Relaxed structures: NbRuSb

In NbRuSb, every Nb atom was replaced by V or Ta. Each began in the structure of NbRuSb, and the atoms and the lattice relaxed within its symmetry.

NbRuSb (F-43m), relaxed in PBE (GPAW):
{"group": "F-43m", "cell": {"a": 6.179}, "sites": [["Nb", "4a", 0, 0, 0], ["Ru", "4c", 0.25, 0.25, 0.25], ["Sb", "4b", 0, 0, 0.5]]}

NbRuSb (F-43m), relaxed in LDA+SOC (our DFT code):
{"group": "F-43m", "cell": {"a": 6.085}, "sites": [["Nb", "4a", 0, 0, 0], ["Ru", "4c", 0.25, 0.25, 0.25], ["Sb", "4b", 0, 0, 0.5]]}

NbRuSb (F-43m), relaxed in r2SCAN+SOC (our DFT code):
{"group": "F-43m", "cell": {"a": 6.162}, "sites": [["Nb", "4a", 0, 0, 0], ["Ru", "4c", 0.25, 0.25, 0.25], ["Sb", "4b", 0, 0, 0.5]]}

VRuSb (F-43m), relaxed in PBE (GPAW):
{"group": "F-43m", "cell": {"a": 6.037}, "sites": [["Ru", "4c", 0.25, 0.25, 0.25], ["Sb", "4b", 0, 0, 0.5], ["V", "4a", 0, 0, 0]]}

VRuSb (F-43m), relaxed in LDA+SOC (our DFT code):
{"group": "F-43m", "cell": {"a": 5.93}, "sites": [["Ru", "4c", 0.25, 0.25, 0.25], ["Sb", "4b", 0, 0, 0.5], ["V", "4a", 0, 0, 0]]}

VRuSb (F-43m), relaxed in r2SCAN+SOC (our DFT code):
{"group": "F-43m", "cell": {"a": 6.007}, "sites": [["Ru", "4c", 0.25, 0.25, 0.25], ["Sb", "4b", 0, 0, 0.5], ["V", "4a", 0, 0, 0]]}

TaRuSb (F-43m), relaxed in PBE (GPAW):
{"group": "F-43m", "cell": {"a": 6.181}, "sites": [["Ru", "4c", 0.25, 0.25, 0.25], ["Sb", "4b", 0, 0, 0.5], ["Ta", "4a", 0, 0, 0]]}

TaRuSb (F-43m), relaxed in LDA+SOC (our DFT code):
{"group": "F-43m", "cell": {"a": 6.082}, "sites": [["Ru", "4c", 0.25, 0.25, 0.25], ["Sb", "4b", 0, 0, 0.5], ["Ta", "4a", 0, 0, 0]]}

TaRuSb (F-43m), relaxed in r2SCAN+SOC (our DFT code):
{"group": "F-43m", "cell": {"a": 6.153}, "sites": [["Ru", "4c", 0.25, 0.25, 0.25], ["Sb", "4b", 0, 0, 0.5], ["Ta", "4a", 0, 0, 0]]}

VRuSb (F-43m), held on the lattice of NbRuSb, relaxed in PBE (GPAW):
{"group": "F-43m", "cell": {"a": 6.179}, "sites": [["Ru", "4c", 0.25, 0.25, 0.25], ["Sb", "4b", 0, 0, 0.5], ["V", "4a", 0, 0, 0]]}

VRuSb (F-43m), held on the lattice of NbRuSb, relaxed in LDA+SOC (our DFT code):
{"group": "F-43m", "cell": {"a": 6.085}, "sites": [["Ru", "4c", 0.25, 0.25, 0.25], ["Sb", "4b", 0, 0, 0.5], ["V", "4a", 0, 0, 0]]}

VRuSb (F-43m), held on the lattice of NbRuSb, relaxed in r2SCAN+SOC (our DFT code):
{"group": "F-43m", "cell": {"a": 6.162}, "sites": [["Ru", "4c", 0.25, 0.25, 0.25], ["Sb", "4b", 0, 0, 0.5], ["V", "4a", 0, 0, 0]]}
